Relaxed structures: GeSiCSn

In GeSiCSn, every Si atom was replaced by Nb, Ta or Pb. Each began in the structure of GeSiCSn, and the atoms and the lattice relaxed within its symmetry.

GeSiCSn (Pmm2), unstable to distortion according to a learned potential, relaxed in optB88-vdW (CP2K):
{"group": "Pmm2", "cell": {"a": 3.29, "b": 4.005, "c": 5.753}, "sites": [["C", "1d", 0.5, 0.5, 0.4686], ["Ge", "1a", 0, 0, 0.0584], ["Si", "1b", 0, 0.5, 0.2985], ["Sn", "1c", 0.5, 0, 0.6745]]}

GeNbCSn (Pmm2), unstable to distortion according to a learned potential, relaxed in r2SCAN (VASP):
{"group": "Pmm2", "cell": {"a": 3.294, "b": 3.78, "c": 6.32}, "sites": [["C", "1d", 0.5, 0.5, 0.5274], ["Ge", "1a", 0, 0, 0.0013], ["Nb", "1c", 0.5, 0, 0.6661], ["Sn", "1b", 0, 0.5, 0.3052]]}

GeNbCSn (Pmm2), unstable to distortion according to a learned potential, relaxed in PBEsol (VASP):
{"group": "Pmm2", "cell": {"a": 3.241, "b": 3.719, "c": 6.396}, "sites": [["C", "1d", 0.5, 0.5, 0.5283], ["Ge", "1a", 0, 0, 0.9986], ["Nb", "1c", 0.5, 0, 0.6677], ["Sn", "1b", 0, 0.5, 0.3054]]}

GeNbCSn (Pmm2), unstable to distortion according to a learned potential, relaxed in optB88-vdW (CP2K):
{"group": "Pmm2", "cell": {"a": 3.375, "b": 3.745, "c": 6.509}, "sites": [["C", "1d", 0.5, 0.5, 0.5291], ["Ge", "1a", 0, 0, 0.9923], ["Nb", "1c", 0.5, 0, 0.6685], ["Sn", "1b", 0, 0.5, 0.31]]}

GeTaCSn (Pmm2), unstable to distortion according to a learned potential, relaxed in r2SCAN (VASP):
{"group": "Pmm2", "cell": {"a": 3.283, "b": 3.776, "c": 6.306}, "sites": [["C", "1d", 0.5, 0.5, 0.5282], ["Ge", "1a", 0, 0, 0.001], ["Sn", "1b", 0, 0.5, 0.3043], ["Ta", "1c", 0.5, 0, 0.6665]]}

GeTaCSn (Pmm2), unstable to distortion according to a learned potential, relaxed in optB88-vdW (CP2K):
{"group": "Pmm2", "cell": {"a": 3.358, "b": 3.717, "c": 6.539}, "sites": [["C", "1d", 0.5, 0.5, 0.5298], ["Ge", "1a", 0, 0, 0.9912], ["Sn", "1b", 0, 0.5, 0.3099], ["Ta", "1c", 0.5, 0, 0.6691]]}

GePbCSn (Pmm2), unstable to distortion according to a learned potential, relaxed in r2SCAN (VASP):
{"group": "Pmm2", "cell": {"a": 3.805, "b": 4.149, "c": 5.942}, "sites": [["C", "1d", 0.5, 0.5, 0.4909], ["Ge", "1a", 0, 0, 0.0225], ["Pb", "1c", 0.5, 0, 0.6986], ["Sn", "1b", 0, 0.5, 0.288]]}

GePbCSn (Pmm2), unstable to distortion according to a learned potential, relaxed in PBEsol (VASP) (doubtful: it relaxed to a cell whose proportions differ from the given one's by over 8%):
{"group": "Pmm2", "cell": {"a": 3.577, "b": 4.248, "c": 6.103}, "sites": [["C", "1d", 0.5, 0.5, 0.4966], ["Ge", "1a", 0, 0, 0.0345], ["Pb", "1c", 0.5, 0, 0.6785], ["Sn", "1b", 0, 0.5, 0.2904]]}

GePbCSn (Pmm2), unstable to distortion according to a learned potential, relaxed in optB88-vdW (CP2K):
{"group": "Pmm2", "cell": {"a": 3.855, "b": 4.21, "c": 6.101}, "sites": [["C", "1d", 0.5, 0.5, 0.4901], ["Ge", "1a", 0, 0, 0.0224], ["Pb", "1c", 0.5, 0, 0.6986], ["Sn", "1b", 0, 0.5, 0.2888]]}
